Relaxed structures: SnSe2

Superlattices of SnSe2 and SnS2 were built with (0001) interfaces. Each has n planes of Se and then n of S, and n was varied. Each stands free: its atoms and lattice relaxed, so the two kinds of layer share one in-plane lattice. The two pure crystals are given unstrained, in the same structure.

SnSe2 (P-3m1), relaxed in HSE06+D3 (VASP):
{"group": "P-3m1", "cell": {"a": 3.813, "c": 6.33}, "sites": [["Se", "2d", "1/3", "2/3", 0.2467], ["Sn", "1a", 0, 0, 0]]}

SnSeS (P3m1), 1 + 1 superlattice, relaxed in HSE06+D3 (VASP):
{"group": "P3m1", "cell": {"a": 3.731, "c": 6.218}, "sites": [["S", "1b", "1/3", "2/3", 0.7617], ["Se", "1c", "2/3", "1/3", 0.2461], ["Sn", "1a", 0, 0, 0.9921]]}

SnSeS (P3m1), 1 + 1 superlattice, relaxed in rVV10 (our DFT code):
{"group": "P3m1", "cell": {"a": 3.837, "c": 5.948}, "sites": [["S", "1b", "1/3", "2/3", 0.7435], ["Se", "1c", "2/3", "1/3", 0.2647], ["Sn", "1a", 0, 0, 0.9918]]}

SnSeS (P3m1), 1 + 1 superlattice, relaxed in r2SCAN+D3(BJ) (our DFT code):
{"group": "P3m1", "cell": {"a": 3.743, "c": 6.09}, "sites": [["S", "1b", "1/3", "2/3", 0.7547], ["Se", "1c", "2/3", "1/3", 0.2531], ["Sn", "1a", 0, 0, 0.9921]]}

SnSeS (P3m1), 1 + 1 superlattice, relaxed in LDA (VASP):
{"group": "P3m1", "cell": {"a": 3.727, "c": 5.778}, "sites": [["S", "1b", "1/3", "2/3", 0.7403], ["Se", "1c", "2/3", "1/3", 0.2676], ["Sn", "1a", 0, 0, 0.9921]]}

SnSeS (P-3m1), 2 + 2 superlattice, relaxed in HSE06+D3 (VASP):
{"group": "P-3m1", "cell": {"a": 3.73, "c": 12.439}, "sites": [["S", "2d", "1/3", "2/3", 0.3858], ["Se", "2d", "1/3", "2/3", 0.8722], ["Sn", "1a", 0, 0, 0], ["Sn", "1b", 0, 0, 0.5]]}

SnSeS (P-3m1), 2 + 2 superlattice, relaxed in rVV10 (our DFT code):
{"group": "P-3m1", "cell": {"a": 3.838, "c": 11.888}, "sites": [["S", "2d", "1/3", "2/3", 0.3771], ["Se", "2d", "1/3", "2/3", 0.8624], ["Sn", "1a", 0, 0, 0], ["Sn", "1b", 0, 0, 0.5]]}

SnSeS (P-3m1), 2 + 2 superlattice, relaxed in r2SCAN+D3(BJ) (our DFT code):
{"group": "P-3m1", "cell": {"a": 3.743, "c": 12.178}, "sites": [["S", "2d", "1/3", "2/3", 0.3823], ["Se", "2d", "1/3", "2/3", 0.8687], ["Sn", "1a", 0, 0, 0], ["Sn", "1b", 0, 0, 0.5]]}

SnSeS (P-3m1), 2 + 2 superlattice, relaxed in LDA (VASP):
{"group": "P-3m1", "cell": {"a": 3.722, "c": 11.621}, "sites": [["S", "2d", "1/3", "2/3", 0.3758], ["Se", "2d", "1/3", "2/3", 0.8617], ["Sn", "1a", 0, 0, 0], ["Sn", "1b", 0, 0, 0.5]]}

SnSeS (P3m1), 3 + 3 superlattice, relaxed in HSE06+D3 (VASP):
{"group": "P3m1", "cell": {"a": 3.73, "c": 18.658}, "sites": [["S", "1b", "1/3", "2/3", 0.2604], ["S", "1b", "1/3", "2/3", 0.5811], ["S", "1c", "2/3", "1/3", 0.4126], ["Se", "1b", "1/3", "2/3", 0.9178], ["Se", "1c", "2/3", "1/3", 0.0882], ["Se", "1c", "2/3", "1/3", 0.7425], ["Sn", "1a", 0, 0, 0.0031], ["Sn", "1a", 0, 0, 0.3366], ["Sn", "1a", 0, 0, 0.6576]]}

SnSeS (P3m1), 3 + 3 superlattice, relaxed in rVV10 (our DFT code):
{"group": "P3m1", "cell": {"a": 3.838, "c": 17.836}, "sites": [["S", "1b", "1/3", "2/3", 0.2557], ["S", "1b", "1/3", "2/3", 0.5729], ["S", "1c", "2/3", "1/3", 0.4193], ["Se", "1b", "1/3", "2/3", 0.9123], ["Se", "1c", "2/3", "1/3", 0.0959], ["Se", "1c", "2/3", "1/3", 0.7466], ["Sn", "1a", 0, 0, 0.0043], ["Sn", "1a", 0, 0, 0.3377], ["Sn", "1a", 0, 0, 0.6552]]}

SnSeS (P3m1), 3 + 3 superlattice, relaxed in r2SCAN+D3(BJ) (our DFT code):
{"group": "P3m1", "cell": {"a": 3.743, "c": 18.262}, "sites": [["S", "1b", "1/3", "2/3", 0.2586], ["S", "1b", "1/3", "2/3", 0.5776], ["S", "1c", "2/3", "1/3", 0.4155], ["Se", "1b", "1/3", "2/3", 0.916], ["Se", "1c", "2/3", "1/3", 0.0912], ["Se", "1c", "2/3", "1/3", 0.7437], ["Sn", "1a", 0, 0, 0.0037], ["Sn", "1a", 0, 0, 0.3372], ["Sn", "1a", 0, 0, 0.6565]]}

SnSeS (P3m1), 3 + 3 superlattice, relaxed in LDA (VASP):
{"group": "P3m1", "cell": {"a": 3.723, "c": 17.434}, "sites": [["S", "1b", "1/3", "2/3", 0.2548], ["S", "1b", "1/3", "2/3", 0.5724], ["S", "1c", "2/3", "1/3", 0.4201], ["Se", "1b", "1/3", "2/3", 0.9117], ["Se", "1c", "2/3", "1/3", 0.0963], ["Se", "1c", "2/3", "1/3", 0.7474], ["Sn", "1a", 0, 0, 0.0042], ["Sn", "1a", 0, 0, 0.3377], ["Sn", "1a", 0, 0, 0.6555]]}

SnSeS (P-3m1), 4 + 4 superlattice, relaxed in HSE06+D3 (VASP):
{"group": "P-3m1", "cell": {"a": 3.73, "c": 24.897}, "sites": [["S", "2d", "1/3", "2/3", 0.0636], ["S", "2d", "1/3", "2/3", 0.8224], ["Se", "2d", "1/3", "2/3", 0.3069], ["Se", "2d", "1/3", "2/3", 0.5654], ["Sn", "2c", 0, 0, 0.1206], ["Sn", "2c", 0, 0, 0.3708]]}

SnSeS (P-3m1), 4 + 4 superlattice, relaxed in rVV10 (our DFT code):
{"group": "P-3m1", "cell": {"a": 3.837, "c": 23.787}, "sites": [["S", "2d", "1/3", "2/3", 0.058], ["S", "2d", "1/3", "2/3", 0.8193], ["Se", "2d", "1/3", "2/3", 0.3004], ["Se", "2d", "1/3", "2/3", 0.562], ["Sn", "2c", 0, 0, 0.1192], ["Sn", "2c", 0, 0, 0.3691]]}

SnSeS (P-3m1), 4 + 4 superlattice, relaxed in r2SCAN+D3(BJ) (our DFT code):
{"group": "P-3m1", "cell": {"a": 3.743, "c": 24.35}, "sites": [["S", "2d", "1/3", "2/3", 0.0609], ["S", "2d", "1/3", "2/3", 0.8214], ["Se", "2d", "1/3", "2/3", 0.3041], ["Se", "2d", "1/3", "2/3", 0.5645], ["Sn", "2c", 0, 0, 0.1197], ["Sn", "2c", 0, 0, 0.3698]]}

SnSeS (P-3m1), 4 + 4 superlattice, relaxed in LDA (VASP):
{"group": "P-3m1", "cell": {"a": 3.722, "c": 23.227}, "sites": [["S", "2d", "1/3", "2/3", 0.0574], ["S", "2d", "1/3", "2/3", 0.8185], ["Se", "2d", "1/3", "2/3", 0.3003], ["Se", "2d", "1/3", "2/3", 0.5612], ["Sn", "2c", 0, 0, 0.1194], ["Sn", "2c", 0, 0, 0.3695]]}

SnS2 (P-3m1), relaxed in LDA (VASP):
{"group": "P-3m1", "cell": {"a": 3.64, "c": 5.702}, "sites": [["S", "2d", "1/3", "2/3", 0.2579], ["Sn", "1a", 0, 0, 0]]}
